Relaxed structures: NaYF4

The outermost plane of Y on both faces of a (11-20) film of NaYF4 was replaced by Sc, Sb or Tl. The film has 24 atoms in its cell. They relaxed, at the in-plane lattice that an earlier step gave it.

A (11-20) film of NaYF4, about 8 Å thick ({110} on the underlying cubic axes), relaxed in LDA (Quantum ESPRESSO):
24
Lattice="6.4641 0.0069 0 -2.2663 6.2197 0 0 0 18.7492" pbc="T T F"
F 5.171 0.744 6.43
F -0.973 5.483 6.43
F 2.945 2.143 6.459
F 1.252 4.084 6.459
Y 3.232 0.003 6.711
Na -1.133 3.11 6.701
Y 2.099 3.113 8.24
Na 0 0 8.355
F 0.113 2.366 8.379
F 4.085 3.861 8.379
F 2.292 0.816 8.506
F 1.906 5.41 8.506
F 3.039 2.3 10.244
F 1.159 3.926 10.244
F 5.218 0.751 10.37
Na -1.133 3.11 10.394
F -1.02 5.475 10.37
Y 3.232 0.003 10.509
Na 0 0 12.048
Y 2.099 3.113 12.038
F 2.386 0.974 12.29
F 0.16 2.373 12.319
F 4.038 3.854 12.319
F 1.812 5.253 12.29

A (11-20) film of NaYF4, about 8 Å thick ({110} on the underlying cubic axes), with Sc for the outermost Y, relaxed in LDA (Quantum ESPRESSO):
24
Lattice="6.4641 0.0069 0 -2.2663 6.2197 0 0 0 18.8741" pbc="T T F"
F 4.999 0.646 6.515
F -0.801 5.58 6.515
F 2.833 1.96 6.557
F 1.365 4.266 6.557
Na -1.133 3.11 6.664
Sc 3.232 0.003 6.967
Na 0 0 8.265
F 0.123 2.327 8.273
Y 2.099 3.113 8.267
F 4.074 3.9 8.273
F 2.273 0.755 8.631
F 1.925 5.471 8.631
F 3.058 2.362 10.243
F 1.14 3.865 10.243
Y 3.232 0.003 10.607
F 5.207 0.79 10.601
Na -1.133 3.11 10.609
F -1.01 5.437 10.601
Sc 2.099 3.113 11.907
Na 0 0 12.211
F 2.498 1.156 12.317
F 1.7 5.07 12.317
F 0.332 2.47 12.36
F 3.866 3.756 12.36

A (11-20) film of NaYF4, about 8 Å thick ({110} on the underlying cubic axes), with Sb for the outermost Y, relaxed in LDA (Quantum ESPRESSO):
24
Lattice="6.4641 0.0069 0 -2.2663 6.2197 0 0 0 18.8741" pbc="T T F"
F 3.082 2.269 6.501
F 1.115 3.958 6.501
Sb 3.232 0.003 6.629
Na -1.133 3.11 6.934
F 5.131 0.759 6.962
F -0.933 5.468 6.962
Y 2.099 3.113 8.272
F 2.515 0.909 8.435
F 1.683 5.317 8.435
Na 0 0 8.587
F 0.161 2.366 8.594
F 4.037 3.861 8.594
F 5.17 0.751 10.28
Na -1.133 3.11 10.287
F -0.973 5.476 10.28
F 2.816 2.208 10.439
F 1.382 4.019 10.439
Y 3.232 0.003 10.602
Na 0 0 11.94
F 0.2 2.358 11.912
F 3.998 3.869 11.912
Sb 2.099 3.113 12.245
F 2.249 0.848 12.373
F 1.949 5.379 12.373

A (11-20) film of NaYF4, about 8 Å thick ({110} on the underlying cubic axes), with Tl for the outermost Y, relaxed in LDA (Quantum ESPRESSO):
24
Lattice="6.4641 0.0069 0 -2.2663 6.2197 0 0 0 18.8741" pbc="T T F"
F 5.162 0.595 6.421
F -0.965 5.632 6.421
F 3.066 2.209 6.568
F 1.132 4.017 6.568
Tl 3.232 0.003 6.69
Na -1.133 3.11 6.767
Y 2.099 3.113 8.35
F 0.1 2.326 8.419
F 4.098 3.9 8.419
Na 0 0 8.531
F 2.255 0.813 8.581
F 1.943 5.413 8.581
F 3.076 2.304 10.293
Na -1.133 3.11 10.343
F 1.122 3.923 10.293
Y 3.232 0.003 10.524
F 5.231 0.79 10.455
F -1.033 5.436 10.455
Na 0 0 12.107
Tl 2.099 3.113 12.184
F 2.265 0.908 12.307
F 1.933 5.319 12.307
F 0.169 2.522 12.454
F 4.029 3.705 12.454
